Monoclinic Sb4STe5 from first principles

The starting structure is that of Sb2Te3 (R-3m), with 1/6 of the Te replaced by S in one ordered arrangement.

How was it computed?
We optimised the atoms and lattice with plane-wave PBE+D3(BJ) in VASP, keeping the symmetry. We then ran the hybrid PBE0 (VASP) on the result. For comparison we relaxed it with the machine-learned potential PET-OMat-S+D3(BJ).

Computing times, on virtual CPUs of a shared server
Method | k-points | One run
PBE+D3(BJ) (VASP) | 6×4×3 | 5.4 min on 1 CPU
r2SCAN+D4 (VASP) | 6×4×3 | 6.8 min on 2 CPUs
PBE0 (VASP) | 4×2×2 | 17 min on 2 CPUs
PET-OMat-S+D3(BJ) | n/a | under 1 s on 1 CPU
One run is the wall time to compute the 10-atom cell from scratch, at fixed geometry with those k-points, plus any analysis of its bands, orbitals and charges, which differs between methods.

Spin-orbit coupling is left out of the properties listed below, though the crystal holds Te. The formation energy's elemental references include the S8 molecule.

Where are the atoms?
{"space_group": "Pm (No. 6)", "abc_angstrom": [7.28, 4.209, 10.166], "angles": [90, 103.35, 90], "sites": [["S", "1a", 0.772, 0, 0.339], ["Sb", "1a", 0.4164, 0, 0.2067], ["Sb", "1a", 0.6048, 0, 0.7986], ["Sb", "1b", 0.8893, 0.5, 0.2056], ["Sb", "1b", 0.1004, 0.5, 0.8063], ["Te", "1a", 0.2046, 0, 0.6295], ["Te", "1a", 0.0011, 0, 0.0134], ["Te", "1b", 0.7174, 0.5, 0.6226], ["Te", "1b", 0.2923, 0.5, 0.3779], ["Te", "1b", 0.5018, 0.5, 0.0003]]}

What does the calculation predict?
Band gap (eV): PBE+D3(BJ) gives 0.13, PBE0 gives 0.91
Formation energy (eV/atom): PBE+D3(BJ) gives −0.143, PET-OMat-S+D3(BJ) gives −0.150
Volume per atom (Å³): PBE+D3(BJ) gives 30.31, PET-OMat-S+D3(BJ) gives 30.53
Bulk modulus (GPa): PET-OMat-S+D3(BJ) gives 35

What is known of its stability?
At 0 K, PET-OMat-S+D3(BJ) finds no imaginary vibration in a supercell of 80 atoms.